Crystal record: K2Zn2CO (P-6m2)

This crystal was built from K2Zn2CS (P-6m2; itself made from KZnP by substitution) by replacing S by O.

How was it computed?
We optimised the atoms and lattice with plane-wave PBE in VASP, keeping the symmetry. For comparison we relaxed it with the machine-learned potential MACE-MPA-0.

Computing times, on virtual CPUs of a shared server
Method | k-points | One run
PBE (VASP) | 10×10×3 | 70 s on 1 CPU
MACE-MPA-0 | n/a | under 1 s on 1 CPU
One run is the wall time to compute the 6-atom cell from scratch, at fixed geometry with those k-points, plus any analysis of its bands, orbitals and charges, which differs between methods.

A machine-learned potential finds that this structure, once disturbed, distorts and gains at least 19 meV per atom. The density of states is a broadened average over interpolated bands, and can be 20% or more from the value at the Fermi level itself. In a related crystal, the density of states at E_F still moved on a denser k-mesh. The formation energy's elemental references include diamond-cubic C.

Where are the atoms?
The crystal is hexagonal (P-6m2). Its primitive cell in extended XYZ format, in Å:
6
Lattice="3.5781 0 0 -1.789 3.0987 0 0 0 10.4648" pbc="T T T"
C 1.789 1.033 5.232
O 0 2.066 0
K 0 0 2.872
K 0 0 7.592
Zn 0 2.066 5.232
Zn 1.789 1.033 0

What does the calculation predict?
Method | Formation energy (eV/atom) | Volume per atom (Å³) | Bulk modulus (GPa) | Density of states at E_F (states/eV per atom)
PBE | 0.040 | 19.34 | n/a | 0.32
MACE-MPA-0 | −0.024 | 19.78 | 28 | n/a

It has no band gap in PBE.

What is known of its stability?
At 0 K, MACE-MPA-0 finds it unstable, with imaginary vibration at the zone centre (down to 76i cm⁻¹). In PBE it is unstable against its elements.